Orthorhombic CuBiO2 from first principles

The starting structure is that of PbO (Pbcm), with Pb replaced by equal parts of Cu and Bi in one ordered arrangement.

rev-vdW-DF2: plane-wave DFT (VASP), gave the structure
B3PW91: hybrid DFT (PySCF), at the rev-vdW-DF2 geometry
r2SCAN+D3(BJ): meta-GGA DFT (VASP), at the rev-vdW-DF2 geometry

Computing times, on virtual CPUs of a shared Intel Xeon server
Method | k-points | One run
rev-vdW-DF2 (VASP) | 6×4×6 | not given
r2SCAN+D3(BJ) (VASP) | 6×4×6 | not given
B3PW91 (PySCF) | 3×2×4 | 4.7 h on 1 CPU
One run is the wall time to compute the 8-atom cell from scratch, at fixed geometry with those k-points, plus any analysis of its bands, orbitals and charges, which differs between methods.

A machine-learned potential finds that this structure, once disturbed, distorts and gains at least 136 meV per atom. The B3PW91 k-mesh misses a band edge, which was reached by a step of 0.14 eV along the rev-vdW-DF2 bands. Spin-orbit coupling is left out of the properties listed below, though the crystal holds Bi.

The crystal is orthorhombic (Pma2). Its primitive cell in POSCAR format:
CuBiO2
1.0
4.8098 0 0
0 6.5385 0
0 0 4.2382
O Cu Bi
4 2 2
Direct
0.25 0.8334 0.2696
0.75 0.6567 0.85
0.25 0.3433 0.85
0.75 0.1666 0.2696
0.75 0.8985 0.1008
0.25 0.1015 0.1008
0.25 0.6997 0.7795
0.75 0.3003 0.7795

Cu has 4 O at 1.89 to 2.54 Å; Bi has 5 O at 2.25 to 2.44 Å.

Property | Method and value
Band gap (eV) | rev-vdW-DF2 gives 0.98, B3PW91 gives 2.18, r2SCAN+D3(BJ) gives 1.11
Formation energy (eV/atom) | rev-vdW-DF2 gives −0.827
Volume per atom (Å³) | rev-vdW-DF2 gives 16.66
Highest TO phonon at Γ (cm⁻¹) | rev-vdW-DF2 gives 512

In rev-vdW-DF2 the gap is indirect; the valence edge is mainly Cu d and O p. The machine-learned potential SevenNet-l3i5+D3(BJ) has no result, as it relaxes the crystal to another structure.

At 0 K, rev-vdW-DF2 finds it unstable, with imaginary vibration at the zone centre (down to 109i cm⁻¹).